Relaxed structures: SnSi2CGe2

In SnSi2CGe2, every Sn atom was replaced by Zr, Nb, Hf or Pb. Each began in the structure of SnSi2CGe2, and the atoms and the lattice relaxed within its symmetry.

SnSi2CGe2 (P3m1), unstable to distortion according to a learned potential, relaxed in PBE (VASP):
{"group": "P3m1", "cell": {"a": 3.789, "c": 9.653}, "sites": [["C", "1a", 0, 0, 0.2422], ["Ge", "1b", "1/3", "2/3", 0.5403], ["Ge", "1c", "2/3", "1/3", 0.9531], ["Si", "1a", 0, 0, 0.0446], ["Si", "1b", "1/3", "2/3", 0.291], ["Sn", "1c", "2/3", "1/3", 0.6788]]}

ZrSi2CGe2 (P3m1), unstable to distortion according to a learned potential, relaxed in PBE (VASP):
{"group": "P3m1", "cell": {"a": 3.181, "c": 11.525}, "sites": [["C", "1a", 0, 0, 0.2425], ["Ge", "1b", "1/3", "2/3", 0.5053], ["Ge", "1c", "2/3", "1/3", 0.9326], ["Si", "1a", 0, 0, 0.0772], ["Si", "1b", "1/3", "2/3", 0.2951], ["Zr", "1c", "2/3", "1/3", 0.6972]]}

NbSi2CGe2 (P3m1), unstable to distortion according to a learned potential, relaxed in PBE (VASP):
{"group": "P3m1", "cell": {"a": 3.112, "c": 11.353}, "sites": [["C", "1a", 0, 0, 0.2462], ["Ge", "1b", "1/3", "2/3", 0.5134], ["Ge", "1c", "2/3", "1/3", 0.9209], ["Nb", "1c", "2/3", "1/3", 0.6918], ["Si", "1a", 0, 0, 0.0775], ["Si", "1b", "1/3", "2/3", 0.3002]]}

HfSi2CGe2 (P3m1), unstable to distortion according to a learned potential, relaxed in PBE (VASP):
{"group": "P3m1", "cell": {"a": 3.167, "c": 11.501}, "sites": [["C", "1a", 0, 0, 0.2429], ["Ge", "1b", "1/3", "2/3", 0.5063], ["Ge", "1c", "2/3", "1/3", 0.9314], ["Hf", "1c", "2/3", "1/3", 0.6969], ["Si", "1a", 0, 0, 0.0771], ["Si", "1b", "1/3", "2/3", 0.2956]]}

PbSi2CGe2 (P3m1), unstable to distortion according to a learned potential, relaxed in PBE (VASP):
{"group": "P3m1", "cell": {"a": 3.251, "c": 12.439}, "sites": [["C", "1a", 0, 0, 0.235], ["Ge", "1b", "1/3", "2/3", 0.484], ["Ge", "1c", "2/3", "1/3", 0.9589], ["Pb", "1c", "2/3", "1/3", 0.7048], ["Si", "1a", 0, 0, 0.083], ["Si", "1b", "1/3", "2/3", 0.2843]]}

PbSi2CGe2 (P3m1), held on the lattice of SnSi2CGe2, relaxed in PBE (VASP):
{"group": "P3m1", "cell": {"a": 3.79, "c": 9.651}, "sites": [["C", "1a", 0, 0, 0.243], ["Ge", "1b", "1/3", "2/3", 0.5305], ["Ge", "1c", "2/3", "1/3", 0.9613], ["Pb", "1c", "2/3", "1/3", 0.6832], ["Si", "1a", 0, 0, 0.0474], ["Si", "1b", "1/3", "2/3", 0.2845]]}
